Magnetic moments of NbVP (Pnma)

The starting structure is Materials Project mp-1102537.

Method
VASP relaxed the atoms and the lattice in PBE, with PBE PAW potentials (P, V_pv, Nb_pv), a 520 eV cutoff, Gaussian smearing of 0.1 eV and 4×8×4 k-points along the computed cell's own vectors. The spins are collinear and spin–orbit coupling is left out, so no moment has an orbital part. An atom's moment is the part within a sphere round it, so the atoms' moments needn't add up to the cell's.

Computing times, on virtual CPUs of a shared server
Method | k-points | Work | Runs | Total CPU time
PBE (VASP) | 4×8×4 | 1 cell of 12 atoms, relaxed | 5 | 4.6 h
A total includes any relaxation, mostly from another method's geometry, and further runs for band edges, spin states, other properties or references, whose cells and meshes can differ.

The PBE formation energy is against the pure elements, each relaxed by the same method, and has no fitted corrections. In a test on known compounds, such values lay typically 0.05 eV per atom from measured enthalpies, and over 0.18 in one case of ten. It doesn't show whether the crystal is stable against other compounds.

Results
Net spin moment of the 12-atom cell: PBE gives 0.00 μB
Formation energy: PBE gives −0.899 eV/atom
Volume: PBE gives 14.15 Å³ per atom

In PBE the state given has no atom with a moment of 0.1 μB or more, and no gap or one of under 0.1 eV. Its spins started with sizes of 2.5 μB on V. The crystal was first relaxed from a start with parallel spins, and two other patterns of signs were then tried at that geometry. Both ended with much the same moments as the first. An order that wasn't tried may lie lower. The relaxation kept the symmetry of the atoms and their starting spins. Any distortions of under 0.02 Å were then averaged out.

Structure
The crystal is orthorhombic (Pnma). Its 12-atom cell in JSON:
{"lattice_angstrom": [[6.443, 0.0, 0.0], [0.0, 3.4113, 0.0], [0.0, 0.0, 7.7254]], "species": ["P", "P", "P", "P", "V", "V", "V", "V", "Nb", "Nb", "Nb", "Nb"], "fractional": [[0.7611, 0.25, 0.3607], [0.2611, 0.25, 0.1393], [0.2389, 0.75, 0.6393], [0.7389, 0.75, 0.8607], [0.1362, 0.25, 0.4423], [0.6362, 0.25, 0.0577], [0.8638, 0.75, 0.5577], [0.3638, 0.75, 0.9423], [0.0378, 0.25, 0.8324], [0.5378, 0.25, 0.6676], [0.9622, 0.75, 0.1676], [0.4622, 0.75, 0.3324]]}

Spin moments in μB, in the same order of atoms:
PBE: 0.00 0.00 0.00 0.00 0.00 0.00 0.00 0.00 0.00 0.00 0.00 0.00